Crystal record: Ba2CoReO6 (Fm-3m)

This crystal was built from Sr2CoReO6 (I4/m) by replacing Sr by Ba.

PBE: plane-wave DFT (Quantum ESPRESSO), gave the structure
SevenNet-0: machine-learned potential, relaxed for itself

Computing times, on virtual CPUs of a shared server
Method | k-points | One run
PBE (Quantum ESPRESSO) | 8×8×8 | 4.6 min on 8 CPUs
SevenNet-0 | n/a | under 1 s on 1 CPU
One run is the wall time to compute the 10-atom cell from scratch, at fixed geometry with those k-points, plus any analysis of its bands, orbitals and charges, which differs between methods.

PBE often misses the gap of magnetic compounds like this one. The spins were started parallel, and another order may lie lower.

The crystal is cubic (Fm-3m). Its primitive cell in POSCAR format:
Ba2CoReO6
1.0
-2.8786 2.8786 4.071
2.8786 -2.8786 4.071
2.8786 2.8786 -4.071
O Co Ba Re
6 1 2 1
Direct
0.2628 0.2628 0.5255
0.2628 0.7372 0
0.7372 0.7372 0.4745
0.7372 0.2628 0
0.2628 0.2628 0
0.7372 0.7372 0
0 0 0
0.75 0.25 0.5
0.25 0.75 0.5
0.5 0.5 0

Co has 6 O at 2.14 Å; Re has 6 O at 1.93 Å.

Property | PBE | SevenNet-0
Formation energy (eV/atom) | −2.043 | n/a
Spin moment per atom (μB) | 0.20 | n/a
Volume per atom (Å³) | 13.49 | 13.75
Bulk modulus (GPa) | n/a | 101

It has no band gap in PBE.

The measured lattice constant a is 8.078 Å (quoted by Park et al., 2007), while PBE gives 8.142 Å. The measured volume per atom is 13.18 Å³ (quoted by Park et al., 2007), while PBE gives 13.49 Å³.

At 0 K, SevenNet-0 finds no imaginary vibration in a supercell of 80 atoms.